Relaxed structures: MgHg2

One point defect at a time was put into MgHg2: Hg vacancy; H interstitial. The perfect cell has 27 atoms. Its lattice was held, and the atoms relaxed.

A neutral Hg vacancy in MgHg2 (I4/mmm), 27-atom cell, relaxed in PBE (VASP):
{"group": "I4mm", "cell": {"a": 11.721, "c": 8.952}, "sites": [["Hg", "2a", 0, 0, 0.2675], ["Hg", "8c", 0.1537, 0.1537, 0.8412], ["Hg", "8c", 0.1636, 0.1636, 0.4993], ["Hg", "8d", 0, 0.3299, 0.0049], ["Hg", "8d", 0, 0.3361, 0.3362], ["Mg", "2a", 0, 0, 0.6525], ["Mg", "8c", 0.1738, 0.1738, 0.169], ["Mg", "8d", 0, 0.3295, 0.6693]]}

A neutral H interstitial in MgHg2 (I4/mmm), 27-atom cell, relaxed in PBE (VASP):
{"group": "Imm2", "cell": {"a": 11.721, "b": 11.721, "c": 8.952}, "sites": [["H", "2a", 0, 0, 0.496], ["Hg", "2b", 0, 0.5, 0.3302], ["Hg", "2b", 0, 0.5, 0.6638], ["Hg", "4c", 0.1464, 0, 0.8305], ["Hg", "4c", 0.1465, 0, 0.1635], ["Hg", "4d", 0, 0.1936, 0.3289], ["Hg", "4d", 0, 0.1937, 0.6652], ["Hg", "8e", 0.1782, 0.3429, 0.1627], ["Hg", "8e", 0.1782, 0.3429, 0.8315], ["Mg", "2b", 0, 0.5, 0.9971], ["Mg", "4c", 0.1569, 0, 0.4972], ["Mg", "4d", 0, 0.1828, 0.9971], ["Mg", "8e", 0.1769, 0.343, 0.4971]]}
